Relaxed structures: PdPt2Co3O6

Biaxial strain was applied to PdPt2Co3O6 in the (001) plane. Positive strain is tensile. Indices refer to the conventional cell of the ordered crystal (C2/m). On the hexagonal axes of the simpler crystal in which Pd and Pt aren't told apart, (001) is of the type {0001}. The atoms and the rest of the lattice relaxed, so that the only stress is the imposed one.

PdPt2Co3O6 (C2/m), -2.4% biaxial strain in the (001) plane, relaxed in PBEsol (VASP):
{"group": "C2/m", "cell": {"a": 4.749, "b": 8.226, "c": 6.185, "beta": 104.83}, "sites": [["Co", "2d", 0, 0.5, 0.5], ["Co", "4h", 0, 0.1665, 0.5], ["O", "4i", 0.1118, 0, 0.3352], ["O", "8j", 0.1109, 0.3333, 0.3327], ["Pd", "2a", 0, 0, 0], ["Pt", "4g", 0, 0.3334, 0]]}

PdPt2Co3O6 (C2/m), -1.2% biaxial strain in the (001) plane, relaxed in PBEsol (VASP):
{"group": "C2/m", "cell": {"a": 4.807, "b": 8.327, "c": 6.151, "beta": 105.1}, "sites": [["Co", "2d", 0, 0.5, 0.5], ["Co", "4h", 0, 0.1664, 0.5], ["O", "4i", 0.1124, 0, 0.3367], ["O", "8j", 0.1114, 0.3333, 0.3344], ["Pd", "2a", 0, 0, 0], ["Pt", "4g", 0, 0.3334, 0]]}

PdPt2Co3O6 (C2/m), +1.2% biaxial strain in the (001) plane, relaxed in PBEsol (VASP):
{"group": "C2/m", "cell": {"a": 4.924, "b": 8.529, "c": 6.088, "beta": 105.64}, "sites": [["Co", "2d", 0, 0.5, 0.5], ["Co", "4h", 0, 0.1663, 0.5], ["O", "4i", 0.1136, 0, 0.3398], ["O", "8j", 0.1124, 0.3332, 0.3378], ["Pd", "2a", 0, 0, 0], ["Pt", "4g", 0, 0.3333, 0]]}

PdPt2Co3O6 (C2/m), +2.4% biaxial strain in the (001) plane, relaxed in PBEsol (VASP):
{"group": "C2/m", "cell": {"a": 4.983, "b": 8.63, "c": 6.058, "beta": 105.91}, "sites": [["Co", "2d", 0, 0.5, 0.5], ["Co", "4h", 0, 0.1662, 0.5], ["O", "4i", 0.1142, 0, 0.3414], ["O", "8j", 0.1129, 0.3331, 0.3394], ["Pd", "2a", 0, 0, 0], ["Pt", "4g", 0, 0.3333, 0]]}

PdPt2Co3O6 (C2/m), +2.4% biaxial strain in the (001) plane, other dimensions held, relaxed in PBEsol (VASP):
{"group": "C2/m", "cell": {"a": 4.983, "b": 8.63, "c": 6.129, "beta": 105.72}, "sites": [["Co", "2d", 0, 0.5, 0.5], ["Co", "4h", 0, 0.1662, 0.5], ["O", "4i", 0.114, 0, 0.341], ["O", "8j", 0.1126, 0.3331, 0.3383], ["Pd", "2a", 0, 0, 0], ["Pt", "4g", 0, 0.3333, 0]]}
